Relaxed structures: CaPdAuGa2

Films of CaPdAuGa2 with (100) faces were cut to different thicknesses. Each has the bulk's composition, and bare surfaces. Indices refer to the conventional cell of the ordered crystal (P4/nmm). The in-plane lattice was held at the bulk's, and all atoms relaxed.

CaPdAuGa2 (P4/nmm), relaxed in PBEsol:
{"group": "P4/nmm", "origin": 2, "cell": {"a": 4.178, "c": 10.893}, "sites": [["Au", "2c", 0.25, 0.25, 0.356], ["Ca", "2c", 0.25, 0.25, 0.752], ["Ga", "2b", 0.25, 0.75, 0.5], ["Ga", "2c", 0.25, 0.25, 0.1251], ["Pd", "2a", 0.25, 0.75, 0]]}

CaPdAuGa2 (P4/nmm), relaxed in r2SCAN+rVV10:
{"group": "P4/nmm", "origin": 2, "cell": {"a": 4.194, "c": 10.863}, "sites": [["Au", "2c", 0.25, 0.25, 0.3564], ["Ca", "2c", 0.25, 0.25, 0.7509], ["Ga", "2b", 0.25, 0.75, 0.5], ["Ga", "2c", 0.25, 0.25, 0.1244], ["Pd", "2a", 0.25, 0.75, 0]]}

The (100) surface of CaPdAuGa2 (P4/nmm), 4.2 Å film, relaxed in r2SCAN:
10
Lattice="4.2204 0 0 0 10.8811 0 0 0 15.089" pbc="T T F"
Ga 0 1.195 6.157
Ca 0 8.665 6.607
Pd 2.11 10.866 6.613
Ga 2.11 5.067 6.77
Au 0 3.622 6.873
Au 2.11 7.259 8.216
Ga 0 5.815 8.319
Pd 0 0.015 8.476
Ca 2.11 2.216 8.482
Ga 2.11 9.686 8.932

The (100) surface of CaPdAuGa2 (P4/nmm), 4.2 Å film, relaxed in PBEsol:
10
Lattice="4.1781 0 0 0 10.8927 0 0 0 15.089" pbc="T T F"
Ga 0 1.211 6.156
Ca 0 8.693 6.605
Pd 2.089 10.875 6.623
Ga 2.089 5.066 6.761
Au 0 3.621 6.899
Au 2.089 7.272 8.19
Ga 0 5.827 8.328
Pd 0 0.018 8.466
Ca 2.089 2.2 8.484
Ga 2.089 9.682 8.933

The (100) surface of CaPdAuGa2 (P4/nmm), 4.2 Å film, relaxed in r2SCAN+rVV10:
10
Lattice="4.1939 0 0 0 10.8635 0 0 0 15.089" pbc="T T F"
Ga 0 1.194 6.15
Ca 0 8.648 6.597
Pd 2.097 10.843 6.618
Ga 2.097 5.063 6.77
Au 0 3.61 6.871
Au 2.097 7.253 8.218
Ga 0 5.8 8.319
Pd 0 0.02 8.471
Ca 2.097 2.215 8.492
Ga 2.097 9.669 8.939

The (100) surface of CaPdAuGa2 (P4/nmm), 6.3 Å film, relaxed in r2SCAN:
15
Lattice="4.2204 0 0 0 10.8811 0 0 0 17.178" pbc="T T F"
Ga 0 1.235 6.252
Pd 2.11 0.066 6.586
Ga 2.11 5.353 6.643
Ca 0 8.404 6.626
Au 0 3.758 6.684
Pd 0 0.024 8.589
Ca 2.11 2.498 8.589
Ga 0 5.526 8.589
Au 2.11 7.113 8.589
Ga 2.11 9.588 8.589
Au 0 3.758 10.494
Ga 2.11 5.353 10.535
Pd 2.11 0.066 10.592
Ca 0 8.404 10.552
Ga 0 1.235 10.926

The (100) surface of CaPdAuGa2 (P4/nmm), 6.3 Å film, relaxed in PBEsol:
15
Lattice="4.1781 0 0 0 10.8927 0 0 0 17.178" pbc="T T F"
Ga 0 1.26 6.279
Ga 2.089 5.355 6.548
Pd 2.089 0.06 6.618
Ca 0 8.443 6.62
Au 0 3.784 6.651
Pd 0 0.003 8.589
Ca 2.089 2.519 8.589
Ga 0 5.504 8.589
Au 2.089 7.069 8.589
Ga 2.089 9.552 8.589
Au 0 3.784 10.527
Pd 2.089 0.06 10.56
Ga 2.089 5.355 10.63
Ca 0 8.443 10.558
Ga 0 1.26 10.899

The (100) surface of CaPdAuGa2 (P4/nmm), 6.3 Å film, relaxed in r2SCAN+rVV10:
15
Lattice="4.1939 0 0 0 10.8635 0 0 0 17.178" pbc="T T F"
Ga 0 1.243 6.254
Pd 2.097 0.06 6.59
Ga 2.097 5.349 6.631
Ca 0 8.377 6.614
Au 0 3.756 6.684
Pd 0 0.03 8.589
Ca 2.097 2.505 8.589
Ga 0 5.515 8.589
Au 2.097 7.098 8.589
Ga 2.097 9.564 8.589
Au 0 3.756 10.494
Ga 2.097 5.349 10.547
Pd 2.097 0.06 10.588
Ca 0 8.377 10.564
Ga 0 1.243 10.925

The (100) surface of CaPdAuGa2 (P4/nmm), 8.4 Å film, relaxed in r2SCAN:
20
Lattice="4.2204 0 0 0 10.8811 0 0 0 19.267" pbc="T T F"
Ga 0 1.304 6.333
Ga 2.11 5.414 6.318
Au 0 3.858 6.503
Pd 2.11 0.122 6.725
Ca 0 8.26 6.676
Ca 2.11 2.69 8.51
Au 2.11 6.964 8.467
Ga 0 5.402 8.638
Pd 0 10.828 8.579
Ga 2.11 9.48 8.669
Ga 0 1.401 10.598
Ga 2.11 5.479 10.629
Pd 2.11 0.053 10.688
Au 0 3.917 10.8
Ca 0 8.191 10.757
Pd 0 10.759 12.542
Ca 2.11 2.621 12.591
Au 2.11 7.023 12.764
Ga 0 5.467 12.949
Ga 2.11 9.577 12.935

The (100) surface of CaPdAuGa2 (P4/nmm), 8.4 Å film, relaxed in PBEsol:
20
Lattice="4.1781 0 0 0 10.8927 0 0 0 19.267" pbc="T T F"
Ga 2.089 5.381 6.305
Ga 0 1.27 6.365
Au 0 3.817 6.488
Ca 0 8.333 6.688
Pd 2.089 0.066 6.771
Au 2.089 6.936 8.442
Ca 2.089 2.672 8.495
Ga 0 5.366 8.604
Pd 0 10.812 8.616
Ga 2.089 9.437 8.711
Ga 0 1.455 10.556
Pd 2.089 0.081 10.651
Ga 2.089 5.527 10.663
Au 0 3.956 10.825
Ca 0 8.221 10.772
Pd 0 10.827 12.496
Ca 2.089 2.56 12.579
Au 2.089 7.076 12.779
Ga 2.089 9.623 12.902
Ga 0 5.512 12.962

The (100) surface of CaPdAuGa2 (P4/nmm), 8.4 Å film, relaxed in r2SCAN+rVV10:
20
Lattice="4.1939 0 0 0 10.8635 0 0 0 19.267" pbc="T T F"
Ga 0 1.302 6.339
Ga 2.097 5.415 6.328
Au 0 3.848 6.516
Pd 2.097 0.102 6.728
Ca 0 8.251 6.661
Ca 2.097 2.689 8.513
Au 2.097 6.955 8.478
Ga 0 5.395 8.634
Pd 0 10.815 8.587
Ga 2.097 9.456 8.675
Ga 0 1.407 10.592
Ga 2.097 5.469 10.633
Pd 2.097 0.049 10.68
Au 0 3.909 10.789
Ca 0 8.174 10.754
Pd 0 10.762 12.539
Ca 2.097 2.612 12.606
Au 2.097 7.016 12.751
Ga 0 5.448 12.939
Ga 2.097 9.561 12.928
